Mo2CB (P-3m1)

This crystal was modelled from Mo2CN (P-3m1; itself made from NbN by substitution) by replacing N by B.

Method
Structure relaxed by PBEsol in our DFT code. Relaxed separately: the machine-learned potential PET-MAD-S 1.6.

Computing times, on virtual CPUs of a shared Intel Xeon (Granite Rapids) server
Method | k-points | One run
PBEsol (our DFT code) | 14×14×7 | 23 s on 1 CPU
r2SCAN (our DFT code) | 14×14×7 | 63 s on 1 CPU
PET-MAD-S 1.6 | n/a | under 1 s on 1 CPU
One run is the wall time to compute the 4-atom cell from scratch, at fixed geometry with those k-points, plus any analysis of its bands, orbitals and charges, which differs between methods.

The formation energy's elemental references include diamond-cubic C. The plasma energy is the unscreened one, from the bands' slopes on the Fermi surface, which was sampled on a fine grid of its own, and not on the k-mesh. It is not the plasmon's energy, which is shifted by transitions between bands. Among metals that have been measured, Drude fits to optical data mostly come within 10% of such values for simple and noble metals. They are up to about 40% lower for transition metals and their compounds, and lower still for strongly correlated ones. The mean over directions is a root mean square. The product ρλ of resistivity and mean free path follows from the Fermi surface alone, which was sampled on a fine grid of its own, and not on the k-mesh. It assumes one mean free path λ for all electrons, and gives neither ρ nor λ by itself. The smaller it is, the less resistivity a thin film's or wire's surfaces add. As a guide to real films it is rough: among metals that have been measured, fits to resistivity against thickness match it for some, and are larger for most, at times tenfold. The mean over directions is a harmonic one.

Structure
Trigonal, P-3m1 (No. 164), with a = 3.013 Å, c = 5.310 Å
C 1a (0, 0, 0)
B 1b (0, 0, 1/2)
Mo 2d (1/3, 2/3, 0.242)

Properties
Property | PBEsol | PET-MAD-S 1.6
Formation energy (eV/atom) | −0.085 | −0.108
Volume per atom (Å³) | 10.44 | 10.60
Drude plasma energy (mean over directions), in eV | 5.54 | n/a
Resistivity times mean free path, ρλ (mean over directions), in 10⁻¹⁶ Ω m² | 7.14 | n/a

It has no band gap in PBEsol, and the states at the Fermi level are mainly Mo d.

Stability
At 0 K, PBEsol finds an imaginary vibration in a supercell of 128 atoms, which may only come from too few k-points, though PBEsol in the program VASP finds no imaginary vibration at the zone centre.